Relaxed structures: Ge3Si5

Biaxial strain was applied to Ge3Si5 in the (100) plane. Positive strain is tensile. Indices refer to the conventional cell of the ordered crystal (Cm). The atoms and the rest of the lattice relaxed, so that the only stress is the imposed one.

Ge3Si5 (Cm), relaxed in r2SCAN (VASP):
{"group": "Cm", "cell": {"a": 14.169, "b": 3.904, "c": 6.392, "beta": 97.01}, "sites": [["Ge", "2a", 0.0587, 0, 0.8733], ["Ge", "2a", 0.4397, 0, 0.3535], ["Ge", "2a", 0.4418, 0.5, 0.1206], ["Si", "2a", 0.0626, 0.5, 0.6518], ["Si", "2a", 0.2155, 0, 0.0596], ["Si", "2a", 0.2262, 0.5, 0.5838], ["Si", "2a", 0.2711, 0, 0.417], ["Si", "2a", 0.2843, 0.5, 0.9404]]}

Ge3Si5 (Cm), relaxed in PBEsol (GPAW):
{"group": "Cm", "cell": {"a": 14.19, "b": 3.909, "c": 6.395, "beta": 96.98}, "sites": [["Ge", "2a", 0.0587, 0, 0.8731], ["Ge", "2a", 0.4394, 0, 0.3538], ["Ge", "2a", 0.4418, 0.5, 0.1211], ["Si", "2a", 0.063, 0.5, 0.6515], ["Si", "2a", 0.2156, 0, 0.0596], ["Si", "2a", 0.226, 0.5, 0.5834], ["Si", "2a", 0.2712, 0, 0.4172], ["Si", "2a", 0.2842, 0.5, 0.9403]]}

Ge3Si5 (Cm), -1.5% biaxial strain in the (100) plane, relaxed in r2SCAN (VASP):
{"group": "Cm", "cell": {"a": 14.288, "b": 3.844, "c": 6.295, "beta": 96.95}, "sites": [["Ge", "2a", 0.059, 0, 0.8817], ["Ge", "2a", 0.0611, 0.5, 0.6445], ["Ge", "2a", 0.4404, 0.5, 0.124], ["Si", "2a", 0.2155, 0, 0.0607], ["Si", "2a", 0.2277, 0.5, 0.5818], ["Si", "2a", 0.275, 0, 0.4179], ["Si", "2a", 0.2846, 0.5, 0.9398], ["Si", "2a", 0.4368, 0, 0.3497]]}

Ge3Si5 (Cm), -1.5% biaxial strain in the (100) plane, relaxed in PBEsol (GPAW):
{"group": "Cm", "cell": {"a": 14.319, "b": 3.851, "c": 6.303, "beta": 96.93}, "sites": [["Ge", "2a", 0.0591, 0, 0.8815], ["Ge", "2a", 0.0613, 0.5, 0.6443], ["Ge", "2a", 0.4404, 0.5, 0.1242], ["Si", "2a", 0.2156, 0, 0.0608], ["Si", "2a", 0.2275, 0.5, 0.5814], ["Si", "2a", 0.2752, 0, 0.4181], ["Si", "2a", 0.2845, 0.5, 0.9396], ["Si", "2a", 0.4364, 0, 0.3502]]}

Ge3Si5 (Cm), +1.5% biaxial strain in the (100) plane, relaxed in r2SCAN (VASP):
{"group": "Cm", "cell": {"a": 14.059, "b": 3.962, "c": 6.486, "beta": 97.08}, "sites": [["Ge", "2a", 0.058, 0, 0.8712], ["Ge", "2a", 0.4403, 0, 0.352], ["Ge", "2a", 0.4427, 0.5, 0.1229], ["Si", "2a", 0.062, 0.5, 0.6532], ["Si", "2a", 0.2157, 0, 0.0587], ["Si", "2a", 0.2272, 0.5, 0.585], ["Si", "2a", 0.27, 0, 0.4157], ["Si", "2a", 0.2842, 0.5, 0.9412]]}

Ge3Si5 (Cm), +1.5% biaxial strain in the (100) plane, relaxed in PBEsol (GPAW):
{"group": "Cm", "cell": {"a": 14.062, "b": 3.968, "c": 6.495, "beta": 97.05}, "sites": [["Ge", "2a", 0.0579, 0, 0.8706], ["Ge", "2a", 0.4402, 0, 0.3519], ["Ge", "2a", 0.4428, 0.5, 0.1235], ["Si", "2a", 0.0623, 0.5, 0.653], ["Si", "2a", 0.2157, 0, 0.0589], ["Si", "2a", 0.2272, 0.5, 0.5849], ["Si", "2a", 0.27, 0, 0.4159], ["Si", "2a", 0.284, 0.5, 0.9413]]}

Ge3Si5 (Cm), +3% biaxial strain in the (100) plane, relaxed in r2SCAN (VASP):
{"group": "Cm", "cell": {"a": 13.953, "b": 4.02, "c": 6.582, "beta": 97.16}, "sites": [["Ge", "2a", 0.0573, 0, 0.8691], ["Ge", "2a", 0.441, 0, 0.3505], ["Ge", "2a", 0.4435, 0.5, 0.1247], ["Si", "2a", 0.0614, 0.5, 0.6544], ["Si", "2a", 0.2157, 0, 0.0582], ["Si", "2a", 0.2281, 0.5, 0.5863], ["Si", "2a", 0.2691, 0, 0.4147], ["Si", "2a", 0.284, 0.5, 0.9422]]}

Ge3Si5 (Cm), +3% biaxial strain in the (100) plane, relaxed in PBEsol (GPAW):
{"group": "Cm", "cell": {"a": 13.942, "b": 4.027, "c": 6.591, "beta": 97.11}, "sites": [["Ge", "2a", 0.0564, 0, 0.8745], ["Ge", "2a", 0.0591, 0.5, 0.6496], ["Ge", "2a", 0.4429, 0.5, 0.1317], ["Si", "2a", 0.2162, 0, 0.0578], ["Si", "2a", 0.2311, 0.5, 0.5852], ["Si", "2a", 0.2719, 0, 0.4138], ["Si", "2a", 0.2842, 0.5, 0.9418], ["Si", "2a", 0.4384, 0, 0.3456]]}

Ge3Si5 (Cm), +3% biaxial strain in the (100) plane, other dimensions held, relaxed in r2SCAN (VASP):
{"group": "Cm", "cell": {"a": 14.175, "b": 4.02, "c": 6.582, "beta": 97.21}, "sites": [["Ge", "2a", 0.0576, 0, 0.8774], ["Ge", "2a", 0.0597, 0.5, 0.6491], ["Ge", "2a", 0.4417, 0.5, 0.1287], ["Si", "2a", 0.2163, 0, 0.0584], ["Si", "2a", 0.2303, 0.5, 0.5848], ["Si", "2a", 0.2726, 0, 0.4143], ["Si", "2a", 0.2839, 0.5, 0.9413], ["Si", "2a", 0.4379, 0, 0.3461]]}

Ge3Si5 (Cm), +3% biaxial strain in the (100) plane, other dimensions held, relaxed in PBEsol (GPAW):
{"group": "Cm", "cell": {"a": 14.195, "b": 4.027, "c": 6.591, "beta": 97.14}, "sites": [["Ge", "2a", 0.0576, 0, 0.877], ["Ge", "2a", 0.0599, 0.5, 0.6491], ["Ge", "2a", 0.4416, 0.5, 0.1291], ["Si", "2a", 0.2165, 0, 0.0585], ["Si", "2a", 0.2303, 0.5, 0.5845], ["Si", "2a", 0.2727, 0, 0.4144], ["Si", "2a", 0.2838, 0.5, 0.9412], ["Si", "2a", 0.4376, 0, 0.3462]]}
